Monoclinic TaNbP2 from first principles

This crystal was derived from TaMoP2 (Pmm2; itself made from MoP by substitution) by replacing Mo by Nb, then rearranging the Nb and Ta atoms into a pattern of space group Cm.

We optimised the atoms and lattice with plane-wave PBEsol in GPAW, keeping the symmetry. For comparison we relaxed it with the machine-learned potential PET-OMat-S.

Computing times, on virtual CPUs of a shared server
Method | k-points | One run
PBEsol (GPAW) | 6×6×6 | 4.5 min on 8 CPUs
r2SCAN (VASP) | 6×6×6 | not given
PET-OMat-S | n/a | under 1 s on 1 CPU
One run is the wall time to compute the 16-atom cell from scratch, at fixed geometry with those k-points, plus any analysis of its bands, orbitals and charges, which differs between methods.

The density of states is a broadened average over interpolated bands, and can be 20% or more from the value at the Fermi level itself. The formation energy's elemental references include orthorhombic P. The k-mesh alone can make changes of about 3% in the density of states, so its trend here is hardly resolved.

data_TaNbP2
_symmetry_space_group_name_H-M 'Cm'
_symmetry_Int_Tables_number 8
_cell_length_a 11.396
_cell_length_b 6.639
_cell_length_c 8.702
_cell_angle_alpha 90
_cell_angle_beta 130.9
_cell_angle_gamma 90
loop_
_atom_site_label
_atom_site_fract_x
_atom_site_fract_y
_atom_site_fract_z
P1 0.2083 0.2499 0.2499
P2 0.4586 0.25 0.7501
P3 0.3333 0.2498 0.0001
P4 0.0832 0.2499 0.4998
Nb1 0.3753 0 0.2504
Nb2 0.1251 0 0.7497
Nb3 0.8748 0 0.2497
Ta1 0.6253 0 0.7502
Nb4 0.9995 0 0.9997
Ta2 0.75 0 0.5002
Ta3 0.5 0 0.0002
Ta4 0.25 0 0.4999

Method | Formation energy (eV/atom) | Volume per atom (Å³) | Bulk modulus (GPa) | Density of states within 0.4 eV of E_F (states/eV per atom)
PBEsol | −1.064 | 15.55 | n/a | 0.24
PET-OMat-S | −0.956 | 16.06 | 195 | n/a

It has no band gap in PBEsol, and the states at the Fermi level are mainly Nb d and Ta d.

At 0 K, PET-OMat-S finds no imaginary vibration in a supercell of 64 atoms.